Relaxed structures: Cu2GeSTe2

Films of Cu2GeSTe2 with (100) faces were cut to different thicknesses. Each has the bulk's composition, and bare surfaces. Indices refer to the conventional cell of the ordered crystal (Imm2). The in-plane lattice was held at the bulk's, and all atoms relaxed.

The (100) surface of Cu2GeSTe2 (Imm2), 4.2 Å film, relaxed in r2SCAN:
12
Lattice="12.2497 0 0 0 5.5676 0 0 0 15.083" pbc="T T F"
Te 3.933 3.871 6.047
Te 8.317 3.871 6.047
Ge 6.125 2.859 6.836
S 0 3.915 6.942
Cu 1.989 2.956 7.351
Cu 10.261 2.956 7.351
Cu 4.136 0.173 7.731
Cu 8.114 0.173 7.731
S 6.125 1.132 8.141
Ge 0 0.075 8.247
Te 2.192 1.087 9.036
Te 10.057 1.087 9.036

The (100) surface of Cu2GeSTe2 (Imm2), 4.2 Å film, relaxed in PBEsol:
12
Lattice="12.1724 0 0 0 5.4916 0 0 0 15.083" pbc="T T F"
Te 3.888 3.825 6.049
Te 8.284 3.825 6.049
Ge 6.086 2.825 6.846
S 0 3.85 6.902
Cu 1.963 2.912 7.347
Cu 10.209 2.912 7.347
Cu 4.123 0.166 7.735
Cu 8.049 0.166 7.735
Ge 0 0.08 8.237
S 6.086 1.104 8.181
Te 2.198 1.079 9.034
Te 9.974 1.079 9.034

The (100) surface of Cu2GeSTe2 (Imm2), 6.2 Å film, relaxed in r2SCAN:
18
Lattice="12.2497 0 0 0 5.5676 0 0 0 17.1654" pbc="T T F"
Te 4.075 4.113 6.327
Te 8.175 4.113 6.327
Ge 6.125 2.631 6.704
S 0 4.064 6.651
Cu 1.929 3.046 7.025
Cu 10.321 3.046 7.025
Te 2.138 1.116 8.576
Te 10.112 1.116 8.576
S 6.125 1.195 8.59
Ge 0 5.186 8.578
Cu 4.317 5.321 8.593
Cu 7.933 5.321 8.593
Cu 1.927 3.044 10.133
Cu 10.322 3.044 10.133
Ge 6.125 2.655 10.439
S 0 4.063 10.506
Te 4.068 4.105 10.856
Te 8.182 4.105 10.856

The (100) surface of Cu2GeSTe2 (Imm2), 6.2 Å film, relaxed in PBEsol:
18
Lattice="12.1724 0 0 0 5.4916 0 0 0 17.1654" pbc="T T F"
Te 4.05 4.081 6.334
Te 8.123 4.081 6.334
S 0 4.002 6.634
Ge 6.086 2.559 6.692
Cu 1.918 3.025 7.047
Cu 10.254 3.025 7.047
Te 2.156 1.099 8.574
S 6.086 1.14 8.591
Te 10.016 1.099 8.574
Ge 0 5.113 8.577
Cu 4.319 5.223 8.595
Cu 7.853 5.223 8.595
Cu 1.917 3.021 10.108
Cu 10.256 3.021 10.108
Ge 6.086 2.588 10.453
S 0 4.001 10.52
Te 4.039 4.073 10.852
Te 8.134 4.073 10.852

The (100) surface of Cu2GeSTe2 (Imm2), 8.3 Å film, relaxed in r2SCAN:
24
Lattice="12.2497 0 0 0 5.5676 0 0 0 19.2478" pbc="T T F"
Te 4.187 4.119 6.409
Te 8.062 4.119 6.409
Ge 6.125 2.337 6.64
S 0 4.086 6.64
Cu 1.96 3.16 6.934
Cu 10.29 3.16 6.934
Te 2.155 1.246 8.518
Te 10.095 1.246 8.518
Ge 0 5.341 8.476
Cu 4.325 5.409 8.601
Cu 7.925 5.409 8.601
S 6.125 1.225 8.781
S 0 4.009 10.467
Cu 1.8 2.625 10.647
Cu 10.45 2.625 10.647
Te 3.97 4.03 10.729
Te 8.28 4.03 10.729
Ge 6.125 2.557 10.771
Cu 4.165 0.376 12.313
Cu 8.085 0.376 12.313
S 6.125 1.302 12.607
Ge 0 5.121 12.608
Te 1.938 1.335 12.838
Te 10.312 1.335 12.838

The (100) surface of Cu2GeSTe2 (Imm2), 8.3 Å film, relaxed in PBEsol:
24
Lattice="12.1724 0 0 0 5.4916 0 0 0 19.2478" pbc="T T F"
Te 4.208 4.058 6.476
Te 7.964 4.058 6.476
S 0 4.044 6.581
Ge 6.086 2.185 6.679
Cu 1.948 3.162 6.918
Cu 10.224 3.162 6.918
Ge 0 5.296 8.436
Te 2.183 1.252 8.479
Te 9.989 1.252 8.479
Cu 4.312 5.324 8.651
Cu 7.86 5.324 8.651
S 6.086 1.181 8.858
S 0 3.927 10.39
Cu 1.774 2.579 10.596
Cu 10.398 2.579 10.596
Ge 6.086 2.55 10.811
Te 3.903 3.997 10.769
Te 8.269 3.997 10.769
Cu 4.138 0.417 12.329
Cu 8.035 0.417 12.329
Ge 0 4.932 12.569
S 6.086 1.298 12.667
Te 1.878 1.312 12.772
Te 10.294 1.312 12.772
